Relaxed structures: Ga

In pure Ga, one Ga atom in 32 was replaced by Al or Si. All runs used one cell of 32 atoms, in which the atoms and the lattice relaxed.

Al substituting for Ga in Ga (Cmce), 1 in 32, relaxed in PBEsol (GPAW):
32
Lattice="8.9956 0 0 0 0.0011 9.0135 4.4978 -7.6602 4.5058" pbc="T T T"
Al 2.249 -1.22 1.9
Ga 6.747 -1.184 1.884
Ga 4.501 -2.64 2.622
Ga 8.992 -2.64 2.622
Ga 4.502 -6.474 4.146
Ga 8.992 -6.474 4.146
Ga 2.249 -2.668 4.146
Ga 6.747 -2.642 4.132
Ga 6.747 -5.023 4.876
Ga 11.244 -5.041 4.887
Ga 4.497 -1.183 4.866
Ga 8.996 -1.183 4.866
Ga 4.503 -5.017 6.394
Ga 8.99 -5.017 6.394
Ga 2.249 -1.192 6.377
Ga 6.747 -1.19 6.382
Ga 6.747 -6.466 7.131
Ga 11.244 -6.463 7.141
Ga 4.502 -2.631 7.117
Ga 8.992 -2.631 7.117
Ga 4.499 -6.455 8.648
Ga 8.994 -6.455 8.648
Ga 2.249 -2.626 8.624
Ga 6.747 -2.624 8.646
Ga 6.747 -5.01 9.374
Ga 11.244 -5.005 9.39
Ga 4.493 -1.201 9.38
Ga 9.001 -1.201 9.38
Ga 4.502 -5.024 10.907
Ga 8.991 -5.024 10.907
Ga 6.747 -6.469 11.628
Ga 11.244 -6.468 11.635

Si substituting for Ga in Ga (Cmce), 1 in 32, relaxed in PBEsol (GPAW):
32
Lattice="9.0997 0 0 0 -0.0069 8.9575 4.5498 -7.5944 4.4846" pbc="T T T"
Si 2.275 -1.295 1.837
Ga 6.825 -1.195 1.876
Ga 4.566 -2.608 2.641
Ga 9.083 -2.608 2.641
Ga 4.552 -6.375 4.077
Ga 9.098 -6.375 4.077
Ga 2.275 -2.571 4.098
Ga 6.825 -2.594 4.139
Ga 11.375 -4.959 4.84
Ga 6.825 -4.979 4.862
Ga 4.55 -1.196 4.898
Ga 9.1 -1.196 4.898
Ga 4.551 -4.984 6.339
Ga 9.099 -4.984 6.339
Ga 2.275 -1.172 6.365
Ga 6.825 -1.183 6.378
Ga 6.825 -6.492 7.046
Ga 11.375 -6.407 7.071
Ga 4.552 -2.618 7.143
Ga 9.097 -2.618 7.143
Ga 4.549 -6.44 8.56
Ga 9.1 -6.44 8.56
Ga 2.275 -2.639 8.584
Ga 6.825 -2.626 8.606
Ga 6.825 -5.022 9.296
Ga 11.375 -5.015 9.323
Ga 4.541 -1.146 9.367
Ga 9.108 -1.146 9.367
Ga 4.552 -4.976 10.779
Ga 9.098 -4.976 10.779
Ga 6.825 -6.386 11.569
Ga 11.375 -6.398 11.573
